Relaxed structures: NaCd2InS4

One point defect at a time was put into NaCd2InS4: In-on-Na antisite; Na-on-In antisite. The perfect cell has 32 atoms. Its lattice was held, and the atoms relaxed.

NaCd2InS4 (I-42m), relaxed in r2SCAN:
{"group": "I-42m", "cell": {"a": 6.07, "c": 11.289}, "sites": [["Cd", "4d", 0, 0.5, 0.25], ["In", "2b", 0, 0, 0.5], ["Na", "2a", 0, 0, 0], ["S", "8i", 0.2338, 0.2338, 0.6275]]}

NaCd2InS4 (I-42m), relaxed in r2SCAN+D3(BJ):
{"group": "I-42m", "cell": {"a": 6.045, "c": 11.193}, "sites": [["Cd", "4d", 0, 0.5, 0.25], ["In", "2b", 0, 0, 0.5], ["Na", "2a", 0, 0, 0], ["S", "8i", 0.2348, 0.2348, 0.6272]]}

A neutral In-on-Na antisite in NaCd2InS4 (I-42m), 32-atom cell, relaxed in r2SCAN:
{"group": "I-4m2", "cell": {"a": 8.585, "c": 22.578}, "sites": [["Cd", "16j", 0.2445, 0.248, 0.6267], ["In", "2a", 0, 0, 0], ["In", "4e", 0, 0, 0.2474], ["In", "4f", 0, 0.5, 0.0008], ["Na", "2b", 0, 0, 0.5], ["Na", "2c", 0, 0.5, 0.25], ["Na", "2d", 0, 0.5, 0.75], ["S", "8i", 0, 0.2314, 0.3116], ["S", "8i", 0, 0.2367, 0.8143], ["S", "8i", 0, 0.2661, 0.5628], ["S", "8i", 0, 0.2781, 0.07]]}

A neutral In-on-Na antisite in NaCd2InS4 (I-42m), 32-atom cell, relaxed in PBEsol:
{"group": "I-4m2", "cell": {"a": 8.521, "c": 22.479}, "sites": [["Cd", "16j", 0.2454, 0.2487, 0.6265], ["In", "2a", 0, 0, 0], ["In", "4e", 0, 0, 0.2481], ["In", "4f", 0, 0.5, 0.0002], ["Na", "2b", 0, 0, 0.5], ["Na", "2c", 0, 0.5, 0.25], ["Na", "2d", 0, 0.5, 0.75], ["S", "8i", 0, 0.2326, 0.3126], ["S", "8i", 0, 0.2365, 0.8145], ["S", "8i", 0, 0.2654, 0.5636], ["S", "8i", 0, 0.2742, 0.0689]]}

A neutral In-on-Na antisite in NaCd2InS4 (I-42m), 32-atom cell, relaxed in r2SCAN+D3(BJ):
{"group": "I-4m2", "cell": {"a": 8.55, "c": 22.387}, "sites": [["Cd", "16j", 0.2441, 0.2477, 0.6268], ["In", "2a", 0, 0, 0], ["In", "4e", 0, 0, 0.2471], ["In", "4f", 0, 0.5, 0.0009], ["Na", "2b", 0, 0, 0.5], ["Na", "2c", 0, 0.5, 0.25], ["Na", "2d", 0, 0.5, 0.75], ["S", "8i", 0, 0.2321, 0.3112], ["S", "8i", 0, 0.2379, 0.8143], ["S", "8i", 0, 0.2651, 0.5626], ["S", "8i", 0, 0.2775, 0.0702]]}

A neutral Na-on-In antisite in NaCd2InS4 (I-42m), 32-atom cell, spin-polarized, relaxed in r2SCAN:
{"group": "I-4m2", "cell": {"a": 8.585, "c": 22.578}, "sites": [["Cd", "16j", 0.2432, 0.2494, 0.8731], ["In", "2a", 0, 0, 0], ["In", "2c", 0, 0.5, 0.25], ["In", "2d", 0, 0.5, 0.75], ["Na", "2b", 0, 0, 0.5], ["Na", "4e", 0, 0, 0.259], ["Na", "4f", 0, 0.5, 0.0032], ["S", "8i", 0, 0.2311, 0.0651], ["S", "8i", 0, 0.251, 0.5708], ["S", "8i", 0, 0.2571, 0.8081], ["S", "8i", 0, 0.2716, 0.3157]]}

A neutral Na-on-In antisite in NaCd2InS4 (I-42m), 32-atom cell, spin-polarized, relaxed in PBEsol:
{"group": "I-4m2", "cell": {"a": 8.521, "c": 22.479}, "sites": [["Cd", "16j", 0.2425, 0.25, 0.8732], ["In", "2a", 0, 0, 0], ["In", "2c", 0, 0.5, 0.25], ["In", "2d", 0, 0.5, 0.75], ["Na", "2b", 0, 0, 0.5], ["Na", "4e", 0, 0, 0.2602], ["Na", "4f", 0, 0.5, 0.0022], ["S", "8i", 0, 0.2315, 0.0657], ["S", "8i", 0, 0.2501, 0.5714], ["S", "8i", 0, 0.2559, 0.8082], ["S", "8i", 0, 0.2723, 0.3167]]}

A neutral Na-on-In antisite in NaCd2InS4 (I-42m), 32-atom cell, spin-polarized, relaxed in r2SCAN+D3(BJ):
{"group": "I-4m2", "cell": {"a": 8.55, "c": 22.387}, "sites": [["Cd", "16j", 0.2431, 0.2501, 0.8733], ["In", "2a", 0, 0, 0], ["In", "2c", 0, 0.5, 0.25], ["In", "2d", 0, 0.5, 0.75], ["Na", "2b", 0, 0, 0.5], ["Na", "4e", 0, 0, 0.2591], ["Na", "4f", 0, 0.5, 0.0039], ["S", "8i", 0, 0.2316, 0.0651], ["S", "8i", 0, 0.2522, 0.5699], ["S", "8i", 0, 0.2562, 0.808], ["S", "8i", 0, 0.2708, 0.3158]]}
